Crystal record: TaTiV2O8 (Cm)

This crystal was built from HfTiV2O8 (Cm; itself made from TiO2 by substitution) by replacing Hf by Ta.

The DFT code relaxed the cell in PBEsol, with the DFT code's soft PAW datasets, plane waves to 420 eV, Gaussian smearing of 0.1 eV. A copy was also relaxed with the machine-learned potential MACE-MPA-0.

Computing times, on virtual CPUs of a shared Intel Xeon (Granite Rapids) server
Method | k-points | One run
PBEsol | 8×8×5 | 95 s on 8 CPUs
r2SCAN | 8×8×5 | 3.4 min on 6 CPUs
HSE06 | 5×5×3 | 19 min on 4 CPUs
MACE-MPA-0 | n/a | under 1 s on 1 CPU
One run is the wall time to compute the 12-atom cell from scratch, at fixed geometry with those k-points, plus any analysis of its bands, orbitals and charges, which differs between methods.

PBEsol often misses the gap of magnetic compounds like this one. Bulk TaTiV2O8 was computed with parallel spins. At its relaxed geometry under PBEsol, the lower of two antiparallel starts ends about 60 meV per magnetic atom higher, and no other order was tried.

Method | Formation energy (eV/atom) | Spin moment per atom (μB) | Volume per atom (Å³) | Bulk modulus (GPa)
PBEsol | −2.693 | 0.25 | 11.98 | n/a
MACE-MPA-0 | n/a | n/a | 12.79 | 149

It has no band gap in PBEsol.

At 0 K, MACE-MPA-0 finds no imaginary vibration at the zone centre.

The crystal is monoclinic (Cm). Its primitive cell in POSCAR format:
TaTiV2O8
1.0
-6.162 -1.8952 0.0018
-6.162 1.8952 0.0018
1.932 0 -6.1568
O Ti V Ta
8 1 2 1
Direct
0.9419 0.9419 0.6365
0.3608 0.3608 0.2959
0.8602 0.8602 0.9831
0.0563 0.0563 0.365
0.2621 0.2621 0.6498
0.1394 0.1394 0.0136
0.7372 0.7372 0.3535
0.6383 0.6383 0.7011
0.8966 0.8966 0.2808
0.2038 0.2038 0.3063
0.8023 0.8023 0.7021
0.101 0.101 0.7123

Ta has 6 O at 1.86 to 2.14 Å; Ti has 6 O at 1.84 to 2.19 Å; V has 6 O at 1.74 to 2.15 Å.